Relaxed structures: InAsS

In InAsS, a fraction x of the As atoms was replaced by P. Every composition used one cell of 12 atoms with 4 of these sites, and the atoms and the lattice relaxed.

InAsS (P21/m), relaxed in PBEsol (VASP):
{"group": "P2_1/m", "cell": {"a": 3.967, "b": 3.844, "c": 8.414, "beta": 93.39}, "sites": [["As", "2e", 0.2933, 0.75, 0.4897], ["In", "2e", 0.2602, 0.75, 0.1723], ["S", "2e", 0.2332, 0.75, 0.8685]]}

In4As3PS4 (Cm), relaxed in PBEsol (VASP):
{"group": "Cm", "cell": {"a": 7.913, "b": 7.611, "c": 9.06, "beta": 112.23}, "sites": [["As", "2a", 0.222, 0, 0.4887], ["As", "4b", 0.0267, 0.2598, 0.5086], ["In", "2a", 0.0819, 0, 0.1719], ["In", "2a", 0.0843, 0.5, 0.1775], ["In", "4b", 0.1734, 0.2515, 0.8272], ["P", "2a", 0.2103, 0.5, 0.4846], ["S", "2a", 0.441, 0, 0.8717], ["S", "2a", 0.4457, 0.5, 0.8672], ["S", "4b", 0.3073, 0.2526, 0.1334]]}

In4As3PS4 (Cm), relaxed in r2SCAN (VASP):
{"group": "Cm", "cell": {"a": 8.062, "b": 7.663, "c": 9.095, "beta": 111.25}, "sites": [["As", "2a", 0.2141, 0, 0.4835], ["As", "4b", 0.0314, 0.2598, 0.5143], ["In", "2a", 0.0829, 0, 0.1702], ["In", "2a", 0.0845, 0.5, 0.1753], ["In", "4b", 0.1809, 0.2511, 0.8289], ["P", "2a", 0.2015, 0.5, 0.4791], ["S", "2a", 0.4424, 0, 0.8736], ["S", "2a", 0.448, 0.5, 0.8692], ["S", "4b", 0.3011, 0.2529, 0.1313]]}

In2AsPS2 (Pm), relaxed in PBEsol (VASP):
{"group": "Pm", "cell": {"a": 3.936, "b": 3.76, "c": 8.393, "beta": 93.7}, "sites": [["As", "1a", 0.7029, 0, 0.5066], ["In", "1a", 0.7281, 0, 0.8258], ["In", "1b", 0.2581, 0.5, 0.1779], ["P", "1b", 0.3109, 0.5, 0.4842], ["S", "1a", 0.7683, 0, 0.1345], ["S", "1b", 0.2316, 0.5, 0.8711]]}

In2AsPS2 (Pm), relaxed in r2SCAN (VASP):
{"group": "Pm", "cell": {"a": 4.021, "b": 3.788, "c": 8.494, "beta": 95.25}, "sites": [["As", "1a", 0.7018, 0, 0.5129], ["In", "1a", 0.7018, 0, 0.8281], ["In", "1b", 0.2606, 0.5, 0.1754], ["P", "1b", 0.3259, 0.5, 0.4785], ["S", "1a", 0.7812, 0, 0.1326], ["S", "1b", 0.2286, 0.5, 0.8725]]}

In4AsP3S4 (Cm), relaxed in r2SCAN (VASP):
{"group": "Cm", "cell": {"a": 7.982, "b": 7.502, "c": 9.038, "beta": 111.01}, "sites": [["As", "2a", 0.2812, 0, 0.5121], ["In", "2a", 0.4253, 0.5, 0.8225], ["In", "2a", 0.4268, 0, 0.8275], ["In", "4b", 0.329, 0.2519, 0.1768], ["P", "2a", 0.2967, 0.5, 0.5157], ["P", "4b", 0.4553, 0.2635, 0.4816], ["S", "2a", 0.0499, 0.5, 0.1339], ["S", "2a", 0.0565, 0, 0.1298], ["S", "4b", 0.1975, 0.2531, 0.8709]]}

InPS (P21/m), relaxed in PBEsol (VASP):
{"group": "P2_1/m", "cell": {"a": 3.914, "b": 3.669, "c": 8.354, "beta": 93.79}, "sites": [["In", "2e", 0.265, 0.75, 0.1807], ["P", "2e", 0.3168, 0.75, 0.4893], ["S", "2e", 0.2318, 0.75, 0.868]]}
